Relaxed structures: Al3B5N8

In Al3B5N8, every Al atom was replaced by Sc or In. Each began in the structure of Al3B5N8, and the atoms and the lattice relaxed within its symmetry.

Sc3B5N8 (Pmm2), held on the lattice of Al3B5N8, relaxed in rev-vdW-DF2 (VASP):
{"group": "Pmm2", "cell": {"a": 5.447, "b": 6.536, "c": 4.824}, "sites": [["B", "1a", 0, 0, 0.3487], ["B", "1c", 0.5, 0, 0.3522], ["B", "1d", 0.5, 0.5, 0.6583], ["B", "2f", 0.2631, 0.5, 0.1395], ["N", "1a", 0, 0, 0.6288], ["N", "1b", 0, 0.5, 0.224], ["N", "1c", 0.5, 0, 0.63], ["N", "1d", 0.5, 0.5, 0.3319], ["N", "2e", 0.2502, 0, 0.2485], ["N", "2f", 0.2944, 0.5, 0.8417], ["Sc", "1b", 0, 0.5, 0.6273], ["Sc", "2e", 0.2509, 0, 0.8696]]}
